Monoclinic TaNb3Ru2Si4 from first principles

TaNb3Ru2Si4 was derived from Nb2NiSi2 (Immm) by replacing 25% of the Nb by Ta in an ordered pattern, then replacing Ni by Ru.

Method
Our DFT code relaxed the cell in r2SCAN, with our DFT code's soft PAW datasets, plane waves to 500 eV, Gaussian smearing of 0.1 eV. That geometry also served for GAM (VASP). A copy was also relaxed with the hybrid HSE06 (our DFT code) and the machine-learned potential PET-OMat-S.

Computing times, on virtual CPUs of a shared AMD EPYC server
Method | k-points | One run
r2SCAN (our DFT code) | 7×7×7 | 2.3 min on 1 CPU
GAM (VASP) | 7×7×7 | not given
r2SCAN+rVV10 (our DFT code) | 7×7×7 | 1.8 min on 1 CPU
HSE06 (our DFT code) | 7×7×7 | 88 s on 8 CPUs
PET-OMat-S | n/a | under 1 s on 1 CPU
One run is the wall time to compute the 10-atom cell from scratch, at fixed geometry with those k-points, plus any analysis of its bands, orbitals and charges, which differs between methods.

HSE06 tends to make a metal's bands too wide and its moments too large, so a GGA is often nearer to measurement. GAM is a nonseparable gradient functional of the Minnesota family, made for molecules, including those with transition metals. The density of states is a broadened average over interpolated bands, and can be 20% or more from the value at the Fermi level itself.

Properties
Formation energy (eV/atom): r2SCAN gives −0.661, HSE06 gives −0.746, PET-OMat-S gives −0.629
Volume per atom (Å³): r2SCAN gives 14.96, HSE06 gives 14.80, PET-OMat-S gives 15.31
Bulk modulus (GPa): PET-OMat-S gives 203
Density of states at E_F (states/eV per atom): r2SCAN gives 0.58, HSE06 gives 0.45, GAM gives 0.64

It has no band gap in r2SCAN, and the states at the Fermi level are mainly Nb d and Ru d. It has none in HSE06 either.

Stability
At 0 K, PET-OMat-S finds no imaginary vibration in a supercell of 80 atoms.

Structure
The crystal is monoclinic (Cm). Its primitive cell in extended XYZ format, in Å:
10
Lattice="1.8496 -2.5848 -3.909 -1.8496 -2.5848 3.909 -5.5522 -2.5848 -3.9107" pbc="T T T"
Si 0 -3.748 -0.002
Si -3.701 -3.752 0.001
Si 0 -1.421 -0.002
Si -1.851 -4.003 -3.909
Ru -5.555 -5.17 -0.002
Ru 0.003 -2.585 -3.901
Ta -3.699 -5.17 -5.494
Nb -1.853 -2.585 -1.575
Nb -3.705 -5.17 -2.334
Nb -1.848 -2.585 1.576